Relaxed structures: Li5PS

A uniaxial stress strained Li5PS along [001]. Positive strain is tensile. Indices refer to the conventional cell of the ordered crystal (P4/mmm). The atoms and the rest of the lattice relaxed, so that the only stress is the imposed one.

Li5PS (P4/mmm), relaxed in vdW-DF-cx (VASP):
{"group": "P4/mmm", "cell": {"a": 4.076, "c": 6.007}, "sites": [["Li", "1a", 0, 0, 0], ["Li", "4i", 0, 0.5, 0.2704], ["P", "1c", 0.5, 0.5, 0], ["S", "1b", 0, 0, 0.5]]}

Li5PS (P4/mmm), relaxed in rev-vdW-DF2 (CP2K):
{"group": "P4/mmm", "cell": {"a": 4.062, "c": 5.995}, "sites": [["Li", "1a", 0, 0, 0], ["Li", "4i", 0, 0.5, 0.27], ["P", "1c", 0.5, 0.5, 0], ["S", "1b", 0, 0, 0.5]]}

Li5PS (P4/mmm), -0.8% uniaxial strain along [001], relaxed in r2SCAN (our DFT code):
{"group": "P4/mmm", "cell": {"a": 4.072, "c": 5.939}, "sites": [["Li", "1a", 0, 0, 0], ["Li", "4i", 0, 0.5, 0.2696], ["P", "1c", 0.5, 0.5, 0], ["S", "1b", 0, 0, 0.5]]}

Li5PS (P4/mmm), -0.8% uniaxial strain along [001], relaxed in PBEsol (our DFT code):
{"group": "P4/mmm", "cell": {"a": 4.047, "c": 5.903}, "sites": [["Li", "1a", 0, 0, 0], ["Li", "4i", 0, 0.5, 0.27], ["P", "1c", 0.5, 0.5, 0], ["S", "1b", 0, 0, 0.5]]}

Li5PS (P4/mmm), -0.8% uniaxial strain along [001], relaxed in vdW-DF-cx (VASP):
{"group": "P4/mmm", "cell": {"a": 4.084, "c": 5.959}, "sites": [["Li", "1a", 0, 0, 0], ["Li", "4i", 0, 0.5, 0.2702], ["P", "1c", 0.5, 0.5, 0], ["S", "1b", 0, 0, 0.5]]}

Li5PS (P4/mmm), -0.8% uniaxial strain along [001], relaxed in r2SCAN+D3(BJ)-ATM (our DFT code):
{"group": "P4/mmm", "cell": {"a": 4.039, "c": 5.881}, "sites": [["Li", "1a", 0, 0, 0], ["Li", "4i", 0, 0.5, 0.2697], ["P", "1c", 0.5, 0.5, 0], ["S", "1b", 0, 0, 0.5]]}

Li5PS (P4/mmm), -0.8% uniaxial strain along [001], relaxed in rev-vdW-DF2 (CP2K):
{"group": "P4/mmm", "cell": {"a": 4.07, "c": 5.946}, "sites": [["Li", "1a", 0, 0, 0], ["Li", "4i", 0, 0.5, 0.2698], ["P", "1c", 0.5, 0.5, 0], ["S", "1b", 0, 0, 0.5]]}

Li5PS (P4/mmm), +0.8% uniaxial strain along [001], relaxed in r2SCAN (our DFT code):
{"group": "P4/mmm", "cell": {"a": 4.057, "c": 6.035}, "sites": [["Li", "1a", 0, 0, 0], ["Li", "4i", 0, 0.5, 0.27], ["P", "1c", 0.5, 0.5, 0], ["S", "1b", 0, 0, 0.5]]}

Li5PS (P4/mmm), +0.8% uniaxial strain along [001], relaxed in PBEsol (our DFT code):
{"group": "P4/mmm", "cell": {"a": 4.031, "c": 5.998}, "sites": [["Li", "1a", 0, 0, 0], ["Li", "4i", 0, 0.5, 0.2704], ["P", "1c", 0.5, 0.5, 0], ["S", "1b", 0, 0, 0.5]]}

Li5PS (P4/mmm), +0.8% uniaxial strain along [001], relaxed in vdW-DF-cx (VASP):
{"group": "P4/mmm", "cell": {"a": 4.068, "c": 6.056}, "sites": [["Li", "1a", 0, 0, 0], ["Li", "4i", 0, 0.5, 0.2705], ["P", "1c", 0.5, 0.5, 0], ["S", "1b", 0, 0, 0.5]]}

Li5PS (P4/mmm), +0.8% uniaxial strain along [001], relaxed in r2SCAN+D3(BJ)-ATM (our DFT code):
{"group": "P4/mmm", "cell": {"a": 4.023, "c": 5.976}, "sites": [["Li", "1a", 0, 0, 0], ["Li", "4i", 0, 0.5, 0.27], ["P", "1c", 0.5, 0.5, 0], ["S", "1b", 0, 0, 0.5]]}

Li5PS (P4/mmm), +0.8% uniaxial strain along [001], relaxed in rev-vdW-DF2 (CP2K):
{"group": "P4/mmm", "cell": {"a": 4.054, "c": 6.042}, "sites": [["Li", "1a", 0, 0, 0], ["Li", "4i", 0, 0.5, 0.2702], ["P", "1c", 0.5, 0.5, 0], ["S", "1b", 0, 0, 0.5]]}

Li5PS (P4/mmm), +1.6% uniaxial strain along [001], relaxed in r2SCAN (our DFT code):
{"group": "P4/mmm", "cell": {"a": 4.05, "c": 6.083}, "sites": [["Li", "1a", 0, 0, 0], ["Li", "4i", 0, 0.5, 0.2701], ["P", "1c", 0.5, 0.5, 0], ["S", "1b", 0, 0, 0.5]]}

Li5PS (P4/mmm), +1.6% uniaxial strain along [001], relaxed in PBEsol (our DFT code):
{"group": "P4/mmm", "cell": {"a": 4.023, "c": 6.046}, "sites": [["Li", "1a", 0, 0, 0], ["Li", "4i", 0, 0.5, 0.2705], ["P", "1c", 0.5, 0.5, 0], ["S", "1b", 0, 0, 0.5]]}

Li5PS (P4/mmm), +1.6% uniaxial strain along [001], relaxed in vdW-DF-cx (VASP):
{"group": "P4/mmm", "cell": {"a": 4.061, "c": 6.104}, "sites": [["Li", "1a", 0, 0, 0], ["Li", "4i", 0, 0.5, 0.2706], ["P", "1c", 0.5, 0.5, 0], ["S", "1b", 0, 0, 0.5]]}

Li5PS (P4/mmm), +1.6% uniaxial strain along [001], relaxed in r2SCAN+D3(BJ)-ATM (our DFT code):
{"group": "P4/mmm", "cell": {"a": 4.016, "c": 6.024}, "sites": [["Li", "1a", 0, 0, 0], ["Li", "4i", 0, 0.5, 0.2702], ["P", "1c", 0.5, 0.5, 0], ["S", "1b", 0, 0, 0.5]]}

Li5PS (P4/mmm), +1.6% uniaxial strain along [001], relaxed in rev-vdW-DF2 (CP2K):
{"group": "P4/mmm", "cell": {"a": 4.047, "c": 6.09}, "sites": [["Li", "1a", 0, 0, 0], ["Li", "4i", 0, 0.5, 0.2704], ["P", "1c", 0.5, 0.5, 0], ["S", "1b", 0, 0, 0.5]]}

Li5PS (P4/mmm), +1.6% uniaxial strain along [001], other dimensions held, relaxed in r2SCAN (our DFT code):
{"group": "P4/mmm", "cell": {"a": 4.065, "c": 6.083}, "sites": [["Li", "1a", 0, 0, 0], ["Li", "4i", 0, 0.5, 0.2701], ["P", "1c", 0.5, 0.5, 0], ["S", "1b", 0, 0, 0.5]]}

Li5PS (P4/mmm), +1.6% uniaxial strain along [001], other dimensions held, relaxed in PBEsol (our DFT code):
{"group": "P4/mmm", "cell": {"a": 4.039, "c": 6.046}, "sites": [["Li", "1a", 0, 0, 0], ["Li", "4i", 0, 0.5, 0.2705], ["P", "1c", 0.5, 0.5, 0], ["S", "1b", 0, 0, 0.5]]}

Li5PS (P4/mmm), +1.6% uniaxial strain along [001], other dimensions held, relaxed in vdW-DF-cx (VASP):
{"group": "P4/mmm", "cell": {"a": 4.076, "c": 6.104}, "sites": [["Li", "1a", 0, 0, 0], ["Li", "4i", 0, 0.5, 0.2706], ["P", "1c", 0.5, 0.5, 0], ["S", "1b", 0, 0, 0.5]]}

Li5PS (P4/mmm), +1.6% uniaxial strain along [001], other dimensions held, relaxed in r2SCAN+D3(BJ)-ATM (our DFT code):
{"group": "P4/mmm", "cell": {"a": 4.031, "c": 6.024}, "sites": [["Li", "1a", 0, 0, 0], ["Li", "4i", 0, 0.5, 0.2701], ["P", "1c", 0.5, 0.5, 0], ["S", "1b", 0, 0, 0.5]]}

Li5PS (P4/mmm), +1.6% uniaxial strain along [001], other dimensions held, relaxed in rev-vdW-DF2 (CP2K):
{"group": "P4/mmm", "cell": {"a": 4.062, "c": 6.09}, "sites": [["Li", "1a", 0, 0, 0], ["Li", "4i", 0, 0.5, 0.2703], ["P", "1c", 0.5, 0.5, 0], ["S", "1b", 0, 0, 0.5]]}
